Relaxed structures: ZrTiN2

One point defect at a time was put into ZrTiN2: Ti vacancy (site 1 of 2); Ti vacancy (site 2 of 2). The perfect cell has 24 atoms. Its lattice was held, and the atoms relaxed.

ZrTiN2 (C2/m), relaxed in PBEsol (Quantum ESPRESSO):
{"group": "C2/m", "cell": {"a": 16.156, "b": 3.109, "c": 5.39, "beta": 109.42}, "sites": [["N", "4i", 0.0829, 0, 0.9169], ["N", "4i", 0.0838, 0.5, 0.4152], ["N", "4i", 0.247, 0, 0.7645], ["Ti", "2b", 0, 0.5, 0], ["Ti", "4i", 0.168, 0.5, 0.8392], ["Zr", "2c", 0, 0, 0.5], ["Zr", "4i", 0.1667, 0, 0.3271]]}

A neutral Ti vacancy (site 1 of 2) in ZrTiN2 (C2/m), 24-atom cell, relaxed in PBEsol (Quantum ESPRESSO):
23
Lattice="0 6.2172 0 1.7999 3.1086 -5.081 -6.2845 -1.5543 -5.0757" pbc="T T T"
N -3.539 4.749 -8.819
N -3.539 7.684 -8.82
Ti -2.698 3.112 -7.651
Ti -2.615 6.211 -7.604
N -1.79 4.653 -6.437
N -4.372 6.218 -6.415
N -1.795 7.781 -6.424
N -4.501 3.109 -6.329
Zr -0.847 3.126 -5.112
Zr -0.836 6.198 -5.109
Zr -3.638 1.537 -5.045
Zr -3.649 4.683 -5.048
N 0.016 7.772 -3.827
N -2.695 0.01 -3.72
N -2.689 3.1 -3.733
N -0.112 4.663 -3.741
Ti -1.869 4.669 -2.552
Ti -1.787 1.551 -2.506
Zr 0.9 3.109 -2.54
Zr 0.9 6.217 -2.54
N -0.946 3.196 -1.337
N -0.945 6.131 -1.338
Ti 0 4.663 0

A neutral Ti vacancy (site 2 of 2) in ZrTiN2 (C2/m), 24-atom cell, relaxed in PBEsol (Quantum ESPRESSO):
23
Lattice="0 6.2172 0 1.7999 3.1086 -5.081 -6.2845 -1.5543 -5.0757" pbc="T T T"
N -3.659 4.75 -8.987
N -3.656 7.683 -8.985
Zr -5.337 1.569 -7.626
Zr -5.326 4.647 -7.615
Ti -2.621 6.216 -7.567
N -1.77 4.737 -6.401
N -1.77 7.697 -6.4
N -4.467 6.218 -6.331
N -4.599 3.108 -6.242
Zr -0.926 3.11 -5.164
Ti -6.26 -0.004 -5.064
Zr -0.815 6.211 -5.078
Ti 1.751 7.783 -5.11
Zr -3.613 1.542 -5.017
Zr -3.612 4.676 -5.017
N 0.007 1.574 -3.811
N 0.017 4.643 -3.822
N -2.689 3.11 -3.699
N -2.604 6.216 -3.749
Ti -1.849 1.525 -2.531
Ti -1.867 4.693 -2.529
N -0.892 0.012 -1.281
N -0.881 3.097 -1.295
